Relaxed structures: BiTe

Biaxial strain was applied to BiTe in the (0001) plane. Positive strain is tensile. The atoms and the rest of the lattice relaxed, so that the only stress is the imposed one.

BiTe (R-3m), unstable to distortion according to a learned potential, relaxed in PBEsol (Quantum ESPRESSO):
{"group": "R-3m", "cell": {"a": 4.78, "c": 9.684}, "sites": [["Bi", "3b", 0, 0, 0.5], ["Te", "3a", 0, 0, 0]]}

BiTe (R-3m), +0.75% biaxial strain in the (0001) plane, relaxed in PBEsol (Quantum ESPRESSO):
{"group": "R-3m", "cell": {"a": 4.816, "c": 9.541}, "sites": [["Bi", "3b", 0, 0, 0.5], ["Te", "3a", 0, 0, 0]]}

BiTe (R-3m), +1.5% biaxial strain in the (0001) plane, relaxed in PBEsol (Quantum ESPRESSO):
{"group": "R-3m", "cell": {"a": 4.852, "c": 9.401}, "sites": [["Bi", "3b", 0, 0, 0.5], ["Te", "3a", 0, 0, 0]]}

BiTe (R-3m), +2.25% biaxial strain in the (0001) plane, relaxed in PBEsol (Quantum ESPRESSO):
{"group": "R-3m", "cell": {"a": 4.888, "c": 9.275}, "sites": [["Bi", "3b", 0, 0, 0.5], ["Te", "3a", 0, 0, 0]]}

BiTe (R-3m), +2.25% biaxial strain in the (0001) plane, other dimensions held, relaxed in PBEsol (Quantum ESPRESSO):
{"group": "R-3m", "cell": {"a": 4.888, "c": 9.684}, "sites": [["Bi", "3b", 0, 0, 0.5], ["Te", "3a", 0, 0, 0]]}
